Relaxed structures: GdNiPd3In

In GdNiPd3In, every Gd atom was replaced by Sc, La or Lu. Each began in the structure of GdNiPd3In, and the atoms and the lattice relaxed within its symmetry.

ScNiPd3In (R3m), held on the lattice of GdNiPd3In, relaxed in PBEsol:
{"group": "R3m", "cell": {"a": 5.316, "c": 12.322}, "sites": [["In", "3a", 0, 0, 0.2522], ["Ni", "3a", 0, 0, 0.6245], ["Pd", "9b", 0.0003, 0.5002, 0.1249], ["Sc", "3a", 0, 0, 0.9986]]}
